Relaxed structures: Mg2Pd3Sb

Films of Mg2Pd3Sb with (11-20) faces were cut to different thicknesses. Each has the bulk's composition, and bare surfaces. Indices refer to the conventional cell of the ordered crystal (P-3m1). The in-plane lattice was held at the bulk's, and all atoms relaxed.

Mg2Pd3Sb (P-3m1), relaxed in r2SCAN:
{"group": "P-3m1", "cell": {"a": 4.548, "c": 5.551}, "sites": [["Mg", "2d", "1/3", "2/3", 0.1607], ["Pd", "1a", 0, 0, 0], ["Pd", "2d", "1/3", "2/3", 0.669], ["Sb", "1b", 0, 0, 0.5]]}

Mg2Pd3Sb (P-3m1), relaxed in PBEsol:
{"group": "P-3m1", "cell": {"a": 4.53, "c": 5.518}, "sites": [["Mg", "2d", "1/3", "2/3", 0.1595], ["Pd", "1a", 0, 0, 0], ["Pd", "2d", "1/3", "2/3", 0.6659], ["Sb", "1b", 0, 0, 0.5]]}

Mg2Pd3Sb (P-3m1), relaxed in r2SCAN+D3(BJ):
{"group": "P-3m1", "cell": {"a": 4.513, "c": 5.511}, "sites": [["Mg", "2d", "1/3", "2/3", 0.1612], ["Pd", "1a", 0, 0, 0], ["Pd", "2d", "1/3", "2/3", 0.6701], ["Sb", "1b", 0, 0, 0.5]]}

The (11-20) surface of Mg2Pd3Sb (P-3m1), 4.5 Å film, relaxed in r2SCAN:
12
Lattice="5.5514 0 0 0 7.8771 0 0 0 15.2651" pbc="T T F"
Mg 4.627 1.267 6.38
Sb 2.776 3.939 6.408
Mg 0.924 6.61 6.38
Pd 1.78 1.398 6.723
Pd 0 3.939 6.675
Pd 3.772 6.479 6.723
Pd 3.772 2.54 8.542
Pd 1.78 5.337 8.542
Pd 0 0 8.59
Sb 2.776 0 8.857
Mg 0.924 2.672 8.885
Mg 4.627 5.205 8.885

The (11-20) surface of Mg2Pd3Sb (P-3m1), 4.5 Å film, relaxed in PBEsol:
12
Lattice="5.5181 0 0 0 7.8463 0 0 0 15.2651" pbc="T T F"
Mg 4.59 1.258 6.347
Mg 0.928 6.588 6.347
Sb 2.759 3.923 6.434
Pd 1.762 1.413 6.729
Pd 0 3.923 6.699
Pd 3.756 6.433 6.729
Pd 3.756 2.51 8.537
Pd 1.762 5.336 8.537
Pd 0 0 8.566
Sb 2.759 0 8.831
Mg 0.928 2.665 8.918
Mg 4.59 5.181 8.918

The (11-20) surface of Mg2Pd3Sb (P-3m1), 4.5 Å film, relaxed in r2SCAN+D3(BJ):
12
Lattice="5.5106 0 0 0 7.8168 0 0 0 15.2651" pbc="T T F"
Mg 4.586 1.259 6.365
Sb 2.755 3.908 6.387
Mg 0.925 6.558 6.365
Pd 1.767 1.38 6.719
Pd 0 3.908 6.675
Pd 3.743 6.437 6.719
Pd 3.743 2.529 8.546
Pd 1.767 5.288 8.546
Pd 0 0 8.59
Sb 2.755 0 8.878
Mg 0.925 2.649 8.901
Mg 4.586 5.167 8.901

The (11-20) surface of Mg2Pd3Sb (P-3m1), 6.8 Å film, relaxed in r2SCAN:
18
Lattice="5.5514 0 0 0 7.8771 0 0 0 17.5302" pbc="T T F"
Sb 2.776 3.939 6.254
Mg 4.576 1.297 6.465
Mg 0.975 6.58 6.465
Pd 0 3.939 6.603
Pd 1.756 1.408 6.733
Pd 3.796 6.469 6.733
Pd 0 0 8.765
Sb 2.776 0 8.765
Mg 0.803 2.692 8.765
Pd 3.593 2.707 8.765
Pd 1.958 5.17 8.765
Mg 4.748 5.185 8.765
Pd 1.756 1.408 10.798
Pd 3.796 6.469 10.798
Pd 0 3.939 10.927
Mg 4.576 1.297 11.065
Mg 0.975 6.58 11.065
Sb 2.776 3.939 11.277

The (11-20) surface of Mg2Pd3Sb (P-3m1), 6.8 Å film, relaxed in PBEsol:
18
Lattice="5.5181 0 0 0 7.8463 0 0 0 17.5302" pbc="T T F"
Sb 2.759 3.923 6.301
Mg 4.551 1.285 6.449
Mg 0.967 6.561 6.449
Pd 0 3.923 6.599
Pd 1.751 1.407 6.736
Pd 3.767 6.44 6.736
Pd 0 0 8.765
Sb 2.759 0 8.765
Mg 0.783 2.676 8.765
Pd 3.558 2.691 8.765
Pd 1.96 5.155 8.765
Mg 4.735 5.17 8.765
Pd 1.751 1.407 10.794
Pd 3.767 6.44 10.794
Pd 0 3.923 10.931
Mg 4.551 1.285 11.081
Mg 0.967 6.561 11.081
Sb 2.759 3.923 11.229

The (11-20) surface of Mg2Pd3Sb (P-3m1), 6.8 Å film, relaxed in r2SCAN+D3(BJ):
18
Lattice="5.5106 0 0 0 7.8168 0 0 0 17.5302" pbc="T T F"
Sb 2.755 3.908 6.242
Mg 4.54 1.287 6.452
Mg 0.971 6.53 6.452
Pd 0 3.908 6.61
Pd 1.744 1.39 6.723
Pd 3.766 6.427 6.723
Pd 0 0 8.765
Sb 2.755 0 8.765
Mg 0.805 2.665 8.765
Pd 3.576 2.682 8.765
Pd 1.934 5.135 8.765
Mg 4.706 5.152 8.765
Pd 1.744 1.39 10.808
Pd 3.766 6.427 10.808
Pd 0 3.908 10.921
Mg 4.54 1.287 11.079
Mg 0.971 6.53 11.079
Sb 2.755 3.908 11.288

The (11-20) surface of Mg2Pd3Sb (P-3m1), 9.1 Å film, relaxed in r2SCAN:
24
Lattice="5.5514 0 0 0 7.8771 0 0 0 19.7954" pbc="T T F"
Sb 2.776 3.939 6.355
Mg 4.581 1.33 6.483
Mg 0.971 6.547 6.483
Pd 1.749 1.432 6.714
Pd 0 3.939 6.659
Pd 3.802 6.445 6.714
Pd 0 0 8.7
Sb 2.776 0 8.7
Mg 0.849 2.66 8.832
Pd 3.647 2.683 8.791
Pd 1.904 5.194 8.791
Mg 4.702 5.217 8.832
Pd 1.904 1.256 11.005
Mg 4.702 1.279 10.963
Mg 0.849 6.598 10.963
Pd 3.647 6.622 11.005
Pd 0 3.939 11.095
Sb 2.776 3.939 11.095
Pd 0 0 13.136
Pd 3.802 2.506 13.082
Pd 1.749 5.371 13.082
Mg 0.971 2.609 13.313
Mg 4.581 5.268 13.313
Sb 2.776 0 13.44

The (11-20) surface of Mg2Pd3Sb (P-3m1), 9.1 Å film, relaxed in PBEsol:
24
Lattice="5.5181 0 0 0 7.8463 0 0 0 19.7954" pbc="T T F"
Sb 2.759 3.923 6.389
Mg 4.552 1.319 6.467
Mg 0.966 6.528 6.467
Pd 1.742 1.434 6.727
Pd 0 3.923 6.672
Pd 3.776 6.413 6.727
Pd 0 0 8.689
Sb 2.759 0 8.709
Mg 0.835 2.65 8.844
Pd 3.61 2.667 8.791
Pd 1.908 5.179 8.791
Mg 4.683 5.196 8.844
Pd 1.908 1.256 11.005
Mg 4.683 1.273 10.951
Mg 0.835 6.573 10.951
Pd 3.61 6.59 11.005
Pd 0 3.923 11.106
Sb 2.759 3.923 11.086
Pd 0 0 13.123
Pd 3.776 2.489 13.068
Pd 1.742 5.357 13.068
Mg 0.966 2.605 13.329
Mg 4.552 5.242 13.329
Sb 2.759 0 13.407

The (11-20) surface of Mg2Pd3Sb (P-3m1), 9.1 Å film, relaxed in r2SCAN+D3(BJ):
24
Lattice="5.5106 0 0 0 7.8168 0 0 0 19.7954" pbc="T T F"
Sb 2.755 3.908 6.353
Mg 4.545 1.313 6.474
Mg 0.966 6.504 6.474
Pd 1.739 1.41 6.711
Pd 0 3.908 6.669
Pd 3.772 6.407 6.711
Pd 0 0 8.712
Sb 2.755 0 8.713
Mg 0.849 2.635 8.834
Pd 3.628 2.657 8.789
Pd 1.883 5.16 8.789
Mg 4.662 5.182 8.834
Pd 1.883 1.251 11.006
Mg 4.662 1.273 10.962
Mg 0.849 6.543 10.962
Pd 3.628 6.565 11.006
Pd 0 3.908 11.084
Sb 2.755 3.908 11.083
Pd 0 0 13.127
Pd 3.772 2.499 13.084
Pd 1.739 5.318 13.084
Mg 0.966 2.596 13.321
Mg 4.545 5.221 13.321
Sb 2.755 0 13.443
